Relaxed structures: TiVO4

One point defect at a time was put into TiVO4: V-on-Ti antisite; O interstitial; B interstitial. The perfect cell has 24 atoms. Its lattice was held, and the atoms relaxed.

A neutral V-on-Ti antisite in TiVO4 (Cmmm), 24-atom cell, spin-polarized, relaxed in LDA:
{"group": "Immm", "cell": {"a": 6.375, "b": 6.436, "c": 11.395}, "sites": [["O", "4g", 0, 0.1998, 0], ["O", "4h", 0, 0.1963, 0.5], ["O", "8l", 0, 0.1928, 0.25], ["O", "8m", 0.2005, 0.5, 0.3739], ["O", "8m", 0.2009, 0.5, 0.1205], ["Ti", "2b", 0, 0.5, 0.5], ["Ti", "4j", 0, 0.5, 0.2479], ["V", "2d", 0, 0.5, 0], ["V", "4i", 0, 0, 0.1221], ["V", "4i", 0, 0, 0.3758]]}

A neutral O interstitial in TiVO4 (Cmmm), 24-atom cell, spin-polarized, relaxed in LDA:
{"group": "C2", "cell": {"a": 9.059, "b": 11.395, "c": 6.375, "beta": 134.73}, "sites": [["O", "2b", 0, 0.1882, 0.5], ["O", "4c", 0.0492, 0.3729, 0.3058], ["O", "4c", 0.0578, 0.6243, 0.3095], ["O", "4c", 0.0635, 0.108, 0.2574], ["O", "4c", 0.084, 0.8758, 0.353], ["O", "4c", 0.189, 0.7661, 0.1354], ["O", "4c", 0.2345, 0.4966, 0.8038], ["O", "4c", 0.2432, 0.245, 0.1893], ["O", "4c", 0.2458, 0.5046, 0.2073], ["Ti", "4c", 0.2019, 0.875, 0.913], ["Ti", "4c", 0.2202, 0.1328, 0.934], ["V", "4c", 0.2104, 0.2449, 0.4944], ["V", "4c", 0.2191, 0.5039, 0.5134]]}

A neutral B interstitial in TiVO4 (Cmmm), 24-atom cell, spin-polarized, relaxed in LDA:
{"group": "C2", "cell": {"a": 9.059, "b": 11.395, "c": 6.375, "beta": 134.73}, "sites": [["B", "2a", 0, 0.1838, 0], ["O", "4c", 0.0411, 0.872, 0.7856], ["O", "4c", 0.0414, 0.1265, 0.8408], ["O", "4c", 0.0548, 0.3774, 0.7965], ["O", "4c", 0.0638, 0.6272, 0.8086], ["O", "4c", 0.1975, 0.2467, 0.2384], ["O", "4c", 0.2425, 0.4994, 0.6849], ["O", "4c", 0.2437, 0.0024, 0.7038], ["O", "4c", 0.2439, 0.2497, 0.6913], ["Ti", "4c", 0.2227, 0.6195, 0.4545], ["Ti", "4c", 0.2408, 0.3773, 0.4887], ["V", "4c", 0.2393, 0.76, 0.004], ["V", "4c", 0.2465, 0.994, 0.0091]]}
